NaTl2MnO3 (P42/mnm)

The starting structure is that of Na3AuO3 (P42/mnm), with Au replaced by Mn, and the Na on one of its sites replaced by Tl.

VASP relaxed the atoms and the lattice in PBE+U, with PBE PAW potentials (O, Na_pv, Mn_pv, Tl_d), a 520 eV cutoff, Gaussian smearing of 0.05 eV, U = 3.9 eV on Mn d and 3×3×4 k-points along the computed cell's own vectors. r2SCAN was run once at that geometry, with no U, from the same starting spins. The spins are collinear and spin–orbit coupling is left out, so no moment has an orbital part. An atom's moment is the part within a sphere round it, so the atoms' moments needn't add up to the cell's. In a test, such moments on V to Ni lay typically 0.2 to 0.4 μB from measured ordered moments. In a test, a search of spin orders like the one below ended with antiparallel spins for three in four known antiferromagnets, and with parallel ones for seven in eight ferromagnets.

Computing times, on virtual CPUs of a shared Intel Xeon server
Method | k-points | Work | Runs | Total CPU time
PBE+U (VASP) | 3×3×4 | 1 cell of 28 atoms, relaxed | 6 | 3.9 h
r2SCAN (VASP) | 3×3×4 | 1 cell of 28 atoms, fixed geometry | 1 | 98 min
A total includes any relaxation, mostly from another method's geometry, and further runs for band edges, spin states, other properties or references, whose cells and meshes can differ.

A machine-learned potential finds that the relaxed structure, once disturbed, distorts and gains about 40 meV per atom or more. The PBE+U formation energy is against the pure elements, each relaxed by the same method but with no U on Mn. It includes the fitted corrections of Wang et al. (2021) that the Materials Project uses: −0.687 eV for each O and −1.668 eV for each Mn. In a test on known compounds, such values lay typically 0.05 eV per atom from measured enthalpies, and over 0.18 in one case of ten. It doesn't show whether the crystal is stable against other compounds.

The crystal is tetragonal (P42/mnm). Its 28-atom cell in JSON:
{"lattice_angstrom": [[9.6484, 0.0, 0.0], [0.0, 9.6484, 0.0], [0.0, 0.0, 5.6666]], "species": ["O", "O", "O", "O", "O", "O", "O", "O", "O", "O", "O", "O", "Na", "Na", "Na", "Na", "Mn", "Mn", "Mn", "Mn", "Tl", "Tl", "Tl", "Tl", "Tl", "Tl", "Tl", "Tl"], "fractional": [[0.4055, 0.5945, 0.0], [0.8057, 0.6035, 0.0], [0.1035, 0.6943, 0.5], [0.6035, 0.8057, 0.0], [0.3057, 0.8965, 0.5], [0.9055, 0.9055, 0.5], [0.0945, 0.0945, 0.5], [0.6943, 0.1035, 0.5], [0.3965, 0.1943, 0.0], [0.8965, 0.3057, 0.5], [0.1943, 0.3965, 0.0], [0.5945, 0.4055, 0.0], [0.3374, 0.6626, 0.5], [0.8374, 0.8374, 0.0], [0.1626, 0.1626, 0.0], [0.6626, 0.3374, 0.5], [0.6083, 0.6083, 0.0], [0.1083, 0.8917, 0.5], [0.8917, 0.1083, 0.5], [0.3917, 0.3917, 0.0], [0.1239, 0.6346, 0.0], [0.8654, 0.6239, 0.5], [0.3654, 0.8761, 0.0], [0.6239, 0.8654, 0.5], [0.3761, 0.1346, 0.5], [0.6346, 0.1239, 0.0], [0.1346, 0.3761, 0.5], [0.8761, 0.3654, 0.0]]}

Spin moments in μB, in the same order of atoms:
PBE+U: 0.00 −0.03 −0.02 −0.02 −0.03 0.00 0.00 0.03 0.02 0.02 0.03 0.00 0.00 0.00 0.00 0.00 3.82 3.82 −3.82 −3.82 0.00 0.01 0.01 0.00 0.00 −0.01 −0.01 0.00
r2SCAN: 0.00 0.01 0.02 0.02 0.01 0.00 0.00 −0.01 −0.02 −0.02 −0.01 0.00 0.00 0.00 0.00 0.00 3.64 3.64 −3.64 −3.64 0.00 0.01 0.01 0.00 0.00 −0.01 −0.01 0.00

Net spin moment of the 28-atom cell: PBE+U gives 0.00 μB, r2SCAN gives 0.00 μB
Formation energy: PBE+U gives −1.318 eV/atom
Volume: PBE+U gives 18.84 Å³ per atom

In PBE+U the state given has antiparallel spins that cancel, and a gap at the computed k-points. Its spins started with sizes of 5 μB on Mn. The crystal was first relaxed from a start with parallel spins, and two other patterns of signs were then tried at that geometry. The lower lay 13 meV per atom of Mn below the first state, so it was relaxed in its turn and is the one given. The first had parallel spins, with a net moment of 16.00 μB for this cell. An order that wasn't tried may lie lower. The relaxation kept the symmetry of the atoms and their starting spins. Any distortions of under 0.02 Å were then averaged out.